Relaxed structures: CsCOF3

In CsCOF3, one O atom in 4 was replaced by N, P or S. All runs used one cell of 24 atoms, in which the atoms and the lattice relaxed.

CsCOF3 (P21/c), relaxed in r2SCAN+D4:
{"group": "P2_1/c", "cell": {"a": 5.881, "b": 7.708, "c": 9.467, "beta": 90.7}, "sites": [["C", "4e", 0.2393, 0.7047, 0.065], ["Cs", "4e", 0.2299, 0.1568, 0.1809], ["F", "4e", 0.2651, 0.6236, 0.9334], ["F", "4e", 0.2746, 0.5662, 0.1611], ["F", "4e", 0.4509, 0.7035, 0.5791], ["O", "4e", 0.0679, 0.7081, 0.5815]]}

N substituting for O in CsCOF3 (P21/c), 1 in 4, spin-polarized, relaxed in HSE06 (doubtful: two programs disagree under PBEsol):
24
Lattice="6.1396 -0.015 -0.0134 -0.0197 7.9543 -0.0092 -0.1457 -0.0111 9.5403" pbc="T T T"
F 4.514 2.932 0.575
C 1.434 5.626 0.653
O 0.425 6.297 0.848
F 2.663 6.317 0.792
F 1.628 4.536 1.511
Cs 1.282 1.264 1.667
Cs 4.703 5.18 3.07
F 4.377 0.527 3.218
O 5.588 2.27 3.913
F 3.348 2.307 3.951
C 4.573 1.603 4.092
F 1.6 6.885 4.168
F 4.422 1.018 5.341
C 1.477 6.346 5.414
F 2.738 5.637 5.537
N 0.37 5.659 5.596
F 1.691 7.364 6.322
Cs 1.224 2.708 6.446
Cs 4.629 6.68 7.857
F 4.302 3.376 7.985
O 5.51 1.637 8.694
F 3.272 1.614 8.758
C 4.5 2.313 8.871
F 1.423 5.042 8.934

N substituting for O in CsCOF3 (P21/c), 1 in 4, spin-polarized, relaxed in PBEsol (doubtful: two programs disagree under PBEsol):
24
Lattice="6.006 -0.0279 -0.0045 -0.036 7.8282 -0.0191 -0.1295 -0.0228 9.4059" pbc="T T T"
F 4.389 2.846 0.606
C 1.376 5.555 0.646
O 0.361 6.224 0.834
F 2.623 6.26 0.794
F 1.579 4.452 1.515
Cs 1.288 1.251 1.643
Cs 4.547 5.095 3.033
F 4.3 0.498 3.15
F 3.247 2.292 3.893
O 5.512 2.258 3.867
C 4.497 1.583 4.04
F 1.606 6.728 4.057
F 4.333 0.987 5.299
C 1.411 6.219 5.325
F 2.692 5.46 5.493
N 0.288 5.569 5.498
F 1.64 7.247 6.234
Cs 1.237 2.689 6.361
Cs 4.496 6.536 7.74
F 4.22 3.319 7.864
F 3.177 1.518 8.602
O 5.44 1.56 8.57
C 4.422 2.23 8.745
F 1.403 4.952 8.778

N substituting for O in CsCOF3 (P21/c), 1 in 4, spin-polarized, relaxed in r2SCAN (doubtful: two programs disagree under PBEsol):
24
Lattice="6.0298 -0.0354 0.02 -0.0462 7.7902 0.0018 -0.0915 0.0028 9.3918" pbc="T T T"
F 4.35 2.866 0.641
C 1.388 5.507 0.644
O 0.373 6.173 0.797
F 2.626 6.218 0.801
F 1.579 4.427 1.539
Cs 1.331 1.242 1.68
Cs 4.536 5.059 3.021
F 4.329 0.475 3.19
O 5.533 2.217 3.941
F 3.275 2.262 3.929
F 1.683 6.752 4.05
C 4.518 1.549 4.09
F 4.326 0.944 5.339
C 1.446 6.235 5.304
N 0.316 5.596 5.447
F 2.714 5.459 5.494
F 1.665 7.247 6.223
Cs 1.301 2.691 6.385
Cs 4.511 6.531 7.745
F 4.263 3.335 7.884
F 3.224 1.539 8.619
O 5.479 1.603 8.637
C 4.458 2.261 8.78
F 1.482 4.902 8.783

N substituting for O in CsCOF3 (P21/c), 1 in 4, spin-polarized, relaxed in r2SCAN+D4:
24
Lattice="6.0068 -0.0306 0.0257 -0.0401 7.741 0.0058 -0.0822 0.0075 9.3311" pbc="T T T"
F 4.327 2.866 0.642
C 1.39 5.466 0.647
O 0.375 6.134 0.795
F 2.628 6.177 0.795
F 1.581 4.395 1.554
Cs 1.334 1.235 1.668
Cs 4.52 5.029 3.007
F 4.319 0.466 3.161
O 5.519 2.203 3.928
F 3.262 2.251 3.901
F 1.701 6.748 4.037
C 4.503 1.535 4.068
F 4.302 0.926 5.312
C 1.451 6.212 5.279
N 0.32 5.572 5.401
F 2.717 5.433 5.469
F 1.662 7.209 6.217
Cs 1.311 2.678 6.341
Cs 4.51 6.498 7.702
F 4.255 3.33 7.823
F 3.218 1.535 8.563
O 5.472 1.603 8.587
C 4.449 2.261 8.725
F 1.491 4.853 8.732
